Relaxed structures: MgSiP2

In MgSiP2, one Si atom in 16 was replaced by Ni or Zn. All runs used one cell of 64 atoms, in which the atoms and the lattice relaxed.

Ni substituting for Si in MgSiP2 (I-42d), 1 in 16, spin-polarized, relaxed in r2SCAN:
{"group": "I-4", "cell": {"a": 11.469, "c": 20.23}, "sites": [["Mg", "2c", 0, 0.5, 0.25], ["Mg", "2d", 0, 0.5, 0.75], ["Mg", "4e", 0, 0, 0.2496], ["Mg", "8g", 0.0002, 0.751, 0.3745], ["Mg", "8g", 0.0005, 0.7541, 0.8779], ["Mg", "8g", 0.2488, 0.2493, 0.5004], ["Ni", "2a", 0, 0, 0], ["P", "8g", 0.1, 0.1272, 0.0593], ["P", "8g", 0.1028, 0.125, 0.5628], ["P", "8g", 0.1043, 0.6244, 0.5623], ["P", "8g", 0.1046, 0.6239, 0.0626], ["P", "8g", 0.1244, 0.8528, 0.6877], ["P", "8g", 0.1248, 0.8536, 0.187], ["P", "8g", 0.1253, 0.3535, 0.1877], ["P", "8g", 0.1264, 0.355, 0.6865], ["Si", "2b", 0, 0, 0.5], ["Si", "4f", 0, 0.5, 0.0002], ["Si", "8g", 0.0001, 0.7493, 0.1242], ["Si", "8g", 0.0003, 0.7489, 0.6249], ["Si", "8g", 0.2494, 0.2502, 0.75]]}

Ni substituting for Si in MgSiP2 (I-42d), 1 in 16, spin-polarized, relaxed in PBEsol:
{"group": "I-4", "cell": {"a": 11.504, "c": 19.928}, "sites": [["Mg", "2c", 0, 0.5, 0.25], ["Mg", "2d", 0, 0.5, 0.75], ["Mg", "4e", 0, 0, 0.2498], ["Mg", "8g", 0.0001, 0.7512, 0.3743], ["Mg", "8g", 0.001, 0.7556, 0.879], ["Mg", "8g", 0.2484, 0.249, 0.5009], ["Ni", "2a", 0, 0, 0], ["P", "8g", 0.0984, 0.1271, 0.0579], ["P", "8g", 0.1025, 0.1249, 0.563], ["P", "8g", 0.1047, 0.6241, 0.5621], ["P", "8g", 0.1049, 0.624, 0.0626], ["P", "8g", 0.1243, 0.8524, 0.6878], ["P", "8g", 0.1249, 0.854, 0.187], ["P", "8g", 0.1253, 0.3531, 0.1876], ["P", "8g", 0.1268, 0.3557, 0.686], ["Si", "2b", 0, 0, 0.5], ["Si", "4f", 0, 0.5, 0.0004], ["Si", "8g", 0.0003, 0.7497, 0.124], ["Si", "8g", 0.0005, 0.7484, 0.6249], ["Si", "8g", 0.2489, 0.2504, 0.7498]]}

Ni substituting for Si in MgSiP2 (I-42d), 1 in 16, spin-polarized, relaxed in r2SCAN+rVV10:
{"group": "I-4", "cell": {"a": 11.464, "c": 20.116}, "sites": [["Mg", "2c", 0, 0.5, 0.25], ["Mg", "2d", 0, 0.5, 0.75], ["Mg", "4e", 0, 0, 0.2496], ["Mg", "8g", 0.0002, 0.751, 0.3744], ["Mg", "8g", 0.0006, 0.7544, 0.8781], ["Mg", "8g", 0.2486, 0.2491, 0.5004], ["Ni", "2a", 0, 0, 0], ["P", "8g", 0.1, 0.1273, 0.059], ["P", "8g", 0.1029, 0.125, 0.5628], ["P", "8g", 0.1044, 0.6243, 0.5623], ["P", "8g", 0.1048, 0.6239, 0.0626], ["P", "8g", 0.1243, 0.8529, 0.6878], ["P", "8g", 0.1248, 0.8538, 0.187], ["P", "8g", 0.1253, 0.3535, 0.1877], ["P", "8g", 0.1265, 0.3553, 0.6864], ["Si", "2b", 0, 0, 0.5], ["Si", "4f", 0, 0.5, 0.0002], ["Si", "8g", 0.0001, 0.7494, 0.1241], ["Si", "8g", 0.0003, 0.7489, 0.6249], ["Si", "8g", 0.2493, 0.2503, 0.75]]}

Zn substituting for Si in MgSiP2 (I-42d), 1 in 16, relaxed in r2SCAN:
{"group": "I-4", "cell": {"a": 11.487, "c": 20.3}, "sites": [["Mg", "2c", 0, 0.5, 0.25], ["Mg", "2d", 0, 0.5, 0.75], ["Mg", "4e", 0, 0, 0.2488], ["Mg", "8g", 0.0002, 0.2491, 0.3747], ["Mg", "8g", 0.0005, 0.7524, 0.8757], ["Mg", "8g", 0.2485, 0.2486, 0.5002], ["P", "8g", 0.1027, 0.1248, 0.5626], ["P", "8g", 0.104, 0.6237, 0.0627], ["P", "8g", 0.104, 0.6241, 0.563], ["P", "8g", 0.1076, 0.1327, 0.0638], ["P", "8g", 0.1238, 0.8526, 0.1866], ["P", "8g", 0.1242, 0.8534, 0.6879], ["P", "8g", 0.1252, 0.3535, 0.6876], ["P", "8g", 0.1263, 0.3554, 0.1889], ["Si", "2b", 0, 0, 0.5], ["Si", "4f", 0, 0.5, 0.5], ["Si", "8g", 0.0004, 0.7495, 0.625], ["Si", "8g", 0.002, 0.2527, 0.1249], ["Si", "8g", 0.2495, 0.2496, 0.7506], ["Zn", "2a", 0, 0, 0]]}

Zn substituting for Si in MgSiP2 (I-42d), 1 in 16, relaxed in PBEsol:
{"group": "I-4", "cell": {"a": 11.522, "c": 20.004}, "sites": [["Mg", "2c", 0, 0.5, 0.25], ["Mg", "2d", 0, 0.5, 0.75], ["Mg", "4e", 0, 0, 0.2486], ["Mg", "8g", 0.0001, 0.7511, 0.3745], ["Mg", "8g", 0.001, 0.753, 0.8759], ["Mg", "8g", 0.2484, 0.2485, 0.4999], ["P", "8g", 0.1028, 0.125, 0.5625], ["P", "8g", 0.104, 0.6235, 0.0629], ["P", "8g", 0.1041, 0.6238, 0.5632], ["P", "8g", 0.1071, 0.1324, 0.0631], ["P", "8g", 0.1237, 0.8525, 0.1865], ["P", "8g", 0.1241, 0.8535, 0.6878], ["P", "8g", 0.1253, 0.3537, 0.6877], ["P", "8g", 0.1263, 0.3552, 0.189], ["Si", "2b", 0, 0, 0.5], ["Si", "4f", 0, 0.5, 0.5001], ["Si", "8g", 0.0003, 0.7494, 0.625], ["Si", "8g", 0.002, 0.2526, 0.1247], ["Si", "8g", 0.2494, 0.2498, 0.7507], ["Zn", "2a", 0, 0, 0]]}

Zn substituting for Si in MgSiP2 (I-42d), 1 in 16, relaxed in r2SCAN+rVV10:
{"group": "I-4", "cell": {"a": 11.485, "c": 20.168}, "sites": [["Mg", "2c", 0, 0.5, 0.25], ["Mg", "2d", 0, 0.5, 0.75], ["Mg", "4e", 0, 0, 0.2488], ["Mg", "8g", 0, 0.2491, 0.3746], ["Mg", "8g", 0.0007, 0.7527, 0.8759], ["Mg", "8g", 0.2483, 0.2484, 0.4999], ["P", "8g", 0.1029, 0.1249, 0.5626], ["P", "8g", 0.1041, 0.624, 0.5631], ["P", "8g", 0.1041, 0.6235, 0.0628], ["P", "8g", 0.1078, 0.1329, 0.0634], ["P", "8g", 0.1237, 0.8527, 0.1865], ["P", "8g", 0.1242, 0.8535, 0.6878], ["P", "8g", 0.1254, 0.3537, 0.6877], ["P", "8g", 0.1262, 0.3553, 0.189], ["Si", "2b", 0, 0, 0.5], ["Si", "4f", 0, 0.5, 0.5], ["Si", "8g", 0.0002, 0.7494, 0.625], ["Si", "8g", 0.002, 0.2527, 0.1247], ["Si", "8g", 0.2495, 0.2497, 0.7507], ["Zn", "2a", 0, 0, 0]]}
